Crystal record: CsLiNb2O6 (R3m)

This crystal was modelled from KLiNb2O6 (R3; itself made from LiNbO3 by substitution) by replacing K by Cs.

Method
Quantum ESPRESSO relaxed the cell in PBE, with GBRV 1.5 ultrasoft PBE pseudopotentials, cutoffs of 45 Ry for the orbitals and 360 Ry for the density, and Gaussian smearing of 0.02 eV. That geometry also served for the hybrid PBE0@PBE (GPAW). A copy was also relaxed with the machine-learned potential MACE-MPA-0.

Computing times, on virtual CPUs of a shared server
Method | k-points | One run
PBE (Quantum ESPRESSO) | 5×5×5 | 2.3 min on 2 CPUs
r2SCAN (VASP) | 5×5×5 | not given
PBE0@PBE (GPAW) | 3×3×3 | not given
MACE-MPA-0 | n/a | under 1 s on 1 CPU
One run is the wall time to compute the 10-atom cell from scratch, at fixed geometry with those k-points, plus any analysis of its bands, orbitals and charges, which differs between methods.

A machine-learned potential finds that this structure, once disturbed, distorts and gains at least 86 meV per atom. The PBE0@PBE k-mesh misses a band edge, which was reached by a step of 0.09 eV along the PBE bands. In PBE, the conduction edge lies off the points of symmetry and was only roughly located, which at times puts the electron mass 10% or more off.

Properties
Method | Band gap (eV) | Formation energy (eV/atom) | Volume per atom (Å³) | Harmonic-mean electron mass (m_e)
PBE | 2.99 | −2.382 | 14.25 | 1.483
PBE0@PBE | 5.51 | n/a | n/a | n/a
MACE-MPA-0 | n/a | −2.447 | 14.44 | n/a

In PBE the gap is indirect; the valence edge is mainly O p; the conduction edge is mainly Nb d.

Stability
At 0 K, MACE-MPA-0 finds it unstable against strain.

Structure
The crystal is trigonal (R3m). Its primitive cell in POSCAR format:
CsLiNb2O6
1.0
2.895 1.6714 4.9089
-2.895 1.6714 4.9089
0 -3.3428 4.9089
Li O Cs Nb
1 6 1 2
Direct
0.6862 0.6862 0.6862
0.2761 0.7741 0.7741
0.7741 0.7741 0.2761
0.7741 0.2761 0.7741
0.27 0.27 0.7578
0.7578 0.27 0.27
0.27 0.7578 0.27
0.2553 0.2553 0.2553
0.0002 0.0002 0.0002
0.4925 0.4925 0.4925